Relaxed structures: TaNbP4

One point defect at a time was put into TaNbP4: Ta-on-Nb antisite; P-on-Ta antisite; N interstitial. The perfect cell has 36 atoms. Its lattice was held, and the atoms relaxed.

A neutral Ta-on-Nb antisite in TaNbP4 (Cm), 36-atom cell, relaxed in PBEsol (VASP):
36
Lattice="0.7651 4.8678 6.5361 0.7651 -4.8678 6.5361 8.8227 0 0.0121" pbc="T T T"
P 3.187 0 0.67
Ta 0.681 0 1.307
P 1.498 -1.623 3.105
P 5.914 0 3.112
P 1.498 1.623 3.105
P 3.675 -1.619 3.436
P 8.09 0 3.441
P 3.675 1.619 3.436
Nb 4.498 -3.246 5.237
Nb 8.909 -1.623 5.244
Ta 4.496 0 5.236
Nb 8.909 1.623 5.244
Nb 4.498 3.246 5.237
P 1.989 -3.245 5.871
P 6.4 -1.625 5.877
P 1.99 0 5.872
P 6.4 1.625 5.877
P 1.989 3.245 5.871
P 8.364 -3.245 7.213
P 3.951 -1.626 7.205
P 8.362 0 7.212
P 3.951 1.626 7.205
P 8.364 3.245 7.213
Ta 5.857 -3.245 7.849
Ta 1.446 -1.622 7.843
Ta 5.856 0 7.847
Ta 1.446 1.622 7.843
Ta 5.857 3.245 7.849
P 6.675 -1.621 9.646
P 2.264 0 9.641
P 6.675 1.621 9.646
P 8.853 -1.622 9.979
P 4.442 0 9.971
P 8.853 1.622 9.979
Nb 9.674 0 11.78
P 7.165 0 12.414

A neutral P-on-Ta antisite in TaNbP4 (Cm), 36-atom cell, relaxed in PBEsol (VASP):
36
Lattice="0.7651 4.8678 6.5361 0.7651 -4.8678 6.5361 8.8227 0 0.0121" pbc="T T T"
P 3.234 0 0.693
P 1.241 0 1.822
P 1.584 -1.746 3.111
P 5.904 0 3.067
P 1.584 1.746 3.111
P 3.73 -1.652 3.45
P 8.044 0 3.438
P 3.73 1.652 3.45
Nb 8.885 -1.602 5.15
Nb 8.885 1.602 5.15
Nb 4.481 0 5.226
Nb 4.455 -3.255 5.257
Nb 4.455 3.255 5.257
P 1.925 -3.228 5.826
P 1.973 0 5.815
P 1.925 3.228 5.826
P 6.409 -1.635 5.898
P 6.409 1.635 5.898
P 8.308 0 7.114
P 8.347 -3.202 7.159
P 3.916 -1.612 7.199
P 3.916 1.612 7.199
P 8.347 3.202 7.159
Ta 5.849 -3.223 7.847
Ta 1.404 -1.579 7.806
Ta 5.82 0 7.841
Ta 1.404 1.579 7.806
Ta 5.849 3.223 7.847
P 2.227 0 9.65
P 6.647 -1.602 9.655
P 6.647 1.602 9.655
P 8.816 -1.56 9.958
P 4.404 0 9.973
P 8.816 1.56 9.958
Nb 9.65 0 11.816
P 7.129 0 12.432

A neutral N interstitial in TaNbP4 (Cm), 36-atom cell, relaxed in PBEsol (VASP):
37
Lattice="0.7651 4.8678 6.5361 0.7651 -4.8678 6.5361 8.8227 0 0.0121" pbc="T T T"
P 3.146 0 0.645
Ta 0.633 0 1.295
P 5.842 0 3.05
P 1.44 -1.627 3.076
P 1.44 1.627 3.076
P 3.603 -1.643 3.36
P 8.027 0 3.431
P 3.603 1.643 3.36
Nb 4.287 0 5.12
Nb 4.455 -3.233 5.205
Nb 8.898 -1.632 5.229
Nb 8.898 1.632 5.229
Nb 4.455 3.233 5.205
P 6.472 -1.681 5.793
P 6.472 1.681 5.793
P 1.959 -3.251 5.867
P 1.903 0 5.893
N 6.09 0 5.918
P 1.959 3.251 5.867
P 8.333 -3.235 7.211
P 3.903 -1.646 7.187
P 3.903 1.646 7.187
P 8.333 3.235 7.211
P 8.366 0 7.267
Ta 5.817 -3.237 7.819
Ta 1.41 -1.627 7.835
Ta 1.41 1.627 7.835
Ta 5.817 3.237 7.819
Ta 5.793 0 7.944
P 6.64 -1.631 9.64
P 2.176 0 9.647
P 6.64 1.631 9.64
P 8.826 -1.619 9.968
P 4.324 0 10.006
P 8.826 1.619 9.968
Nb 9.629 0 11.778
P 7.124 0 12.382
